Relaxed structures: GaAl3P2As2

One point defect at a time was put into GaAl3P2As2: Al vacancy (site 2 of 2); P-on-Ga antisite; As vacancy. The perfect cell has 32 atoms. Its lattice was held, and the atoms relaxed.

A neutral Al vacancy (site 2 of 2) in GaAl3P2As2 (Amm2), 32-atom cell, relaxed in r2SCAN (VASP):
{"group": "Cmm2", "cell": {"a": 7.878, "b": 15.745, "c": 11.141}, "sites": [["Al", "2b", 0, 0.5, 0.4958], ["Al", "4e", 0, 0.2502, 0.9935], ["Al", "8f", 0.2469, 0.1235, 0.7525], ["Al", "8f", 0.2488, 0.3768, 0.2572], ["As", "4e", 0, 0.1115, 0.6203], ["As", "4e", 0, 0.126, 0.1262], ["As", "4e", 0, 0.3726, 0.6262], ["As", "4e", 0, 0.3739, 0.1246], ["Ga", "2a", 0, 0, 0.9979], ["Ga", "2b", 0, 0.5, 0.9981], ["Ga", "4e", 0, 0.2435, 0.4962], ["P", "4c", 0.25, 0.25, 0.3754], ["P", "4c", 0.25, 0.25, 0.8724], ["P", "4d", 0.2448, 0.5, 0.376], ["P", "4d", 0.2489, 0.5, 0.8766]]}

A neutral Al vacancy (site 2 of 2) in GaAl3P2As2 (Amm2), 32-atom cell, relaxed in PBEsol (VASP):
{"group": "Cmm2", "cell": {"a": 7.876, "b": 15.75, "c": 11.137}, "sites": [["Al", "2b", 0, 0.5, 0.4904], ["Al", "4e", 0, 0.251, 0.9928], ["Al", "8f", 0.2452, 0.1227, 0.7512], ["Al", "8f", 0.2492, 0.3783, 0.2592], ["As", "4e", 0, 0.1029, 0.6155], ["As", "4e", 0, 0.1265, 0.1261], ["As", "4e", 0, 0.372, 0.6245], ["As", "4e", 0, 0.3745, 0.126], ["Ga", "2a", 0, 0, 0.9982], ["Ga", "2b", 0, 0.5, 0.9987], ["Ga", "4e", 0, 0.2412, 0.4965], ["P", "4c", 0.25, 0.25, 0.3761], ["P", "4c", 0.25, 0.25, 0.8704], ["P", "4d", 0.2412, 0, 0.3826], ["P", "4d", 0.2485, 0.5, 0.8774]]}

A neutral P-on-Ga antisite in GaAl3P2As2 (Amm2), 32-atom cell, spin-polarized, relaxed in r2SCAN (VASP):
{"group": "Cmm2", "cell": {"a": 7.878, "b": 15.745, "c": 11.141}, "sites": [["Al", "2a", 0, 0, 0.4956], ["Al", "2b", 0, 0.5, 0.4962], ["Al", "4e", 0, 0.2497, 0.9941], ["Al", "8f", 0.2483, 0.3751, 0.2551], ["Al", "8f", 0.2491, 0.3749, 0.7538], ["As", "4e", 0, 0.1243, 0.6258], ["As", "4e", 0, 0.1269, 0.1278], ["As", "4e", 0, 0.3739, 0.125], ["As", "4e", 0, 0.3747, 0.6244], ["Ga", "2b", 0, 0.5, 0.9978], ["Ga", "4e", 0, 0.2493, 0.4959], ["P", "2a", 0, 0, 0.994], ["P", "4c", 0.25, 0.25, 0.3749], ["P", "4c", 0.25, 0.25, 0.8744], ["P", "4d", 0.2422, 0.5, 0.8727], ["P", "4d", 0.2497, 0.5, 0.3752]]}

A neutral P-on-Ga antisite in GaAl3P2As2 (Amm2), 32-atom cell, spin-polarized, relaxed in PBEsol (VASP):
{"group": "Cmm2", "cell": {"a": 7.876, "b": 15.75, "c": 11.137}, "sites": [["Al", "2a", 0, 0, 0.4951], ["Al", "2b", 0, 0.5, 0.4953], ["Al", "4e", 0, 0.2492, 0.993], ["Al", "8f", 0.2489, 0.3752, 0.2554], ["Al", "8f", 0.2495, 0.3751, 0.7547], ["As", "4e", 0, 0.1244, 0.6257], ["As", "4e", 0, 0.1247, 0.1252], ["As", "4e", 0, 0.3731, 0.1253], ["As", "4e", 0, 0.3751, 0.6248], ["Ga", "2b", 0, 0.5, 0.9995], ["Ga", "4e", 0, 0.2496, 0.4957], ["P", "2a", 0, 0, 0.9907], ["P", "4c", 0.25, 0.25, 0.3751], ["P", "4c", 0.25, 0.25, 0.8741], ["P", "4d", 0.2435, 0.5, 0.8756], ["P", "4d", 0.2498, 0.5, 0.3751]]}

A neutral As vacancy in GaAl3P2As2 (Amm2), 32-atom cell, spin-polarized, relaxed in r2SCAN (VASP):
31
Lattice="7.8775 0 0 -3.9388 -7.8725 0 0 0 -11.1414" pbc="T T T"
Ga 0 -7.853 -11.095
Ga 3.939 -7.862 -11.112
Al 0 -3.952 -11.107
Al 3.939 -3.948 -11.073
P -1.97 -7.842 -9.734
P 1.97 -7.842 -9.734
P -1.96 -3.959 -9.727
P 1.96 -3.959 -9.727
Al 2.006 -1.958 -8.458
Al 5.871 -1.958 -8.458
Al -1.957 -5.903 -8.329
Al 1.957 -5.903 -8.329
As 3.939 -6.114 -6.909
As 0 -5.687 -6.882
As 3.939 -1.969 -6.937
Ga 0 -3.415 -5.558
Al 0 -0.428 -5.559
Al 0 -7.787 -5.527
Ga 3.939 -4.027 -5.505
P 1.966 -3.917 -4.19
P 5.912 -3.917 -4.19
P 1.961 -0.055 -4.208
P 5.916 -0.055 -4.208
Al -1.977 -5.919 -2.894
Al 1.977 -5.919 -2.894
Al 2.009 -1.983 -2.815
Al 5.868 -1.983 -2.815
As 0 -5.908 -1.443
As 3.939 -5.892 -1.424
As 0 -1.977 -1.4
As 3.939 -1.973 -1.34

A neutral As vacancy in GaAl3P2As2 (Amm2), 32-atom cell, spin-polarized, relaxed in PBEsol (VASP):
31
Lattice="7.8761 0 0 -3.9381 -7.8752 0 0 0 -11.1375" pbc="T T T"
Ga 0 -7.861 -11.078
Ga 3.938 -7.861 -11.102
Al 0 -3.956 -11.108
Al 3.938 -3.938 -11.052
P -1.973 -7.844 -9.726
P 1.973 -7.844 -9.726
P -1.951 -3.949 -9.713
P 1.951 -3.949 -9.713
Al 1.968 -1.949 -8.426
Al 5.908 -1.949 -8.426
Al -1.957 -5.901 -8.325
Al 1.957 -5.901 -8.325
As 3.938 -6.124 -6.899
As 0 -5.671 -6.869
As 3.938 -1.972 -6.933
Ga 0 -3.421 -5.551
Al 0 -0.469 -5.603
Al 0 -7.787 -5.525
Ga 3.938 -4.033 -5.507
P 1.971 -3.919 -4.199
P 5.905 -3.919 -4.199
P 1.949 -0.062 -4.227
P 5.927 -0.062 -4.227
Al -1.983 -5.928 -2.906
Al 1.983 -5.928 -2.906
Al 2.009 -1.983 -2.822
Al 5.867 -1.983 -2.822
As 0 -5.924 -1.448
As 3.938 -5.888 -1.415
As 0 -1.972 -1.401
As 3.938 -1.968 -1.336
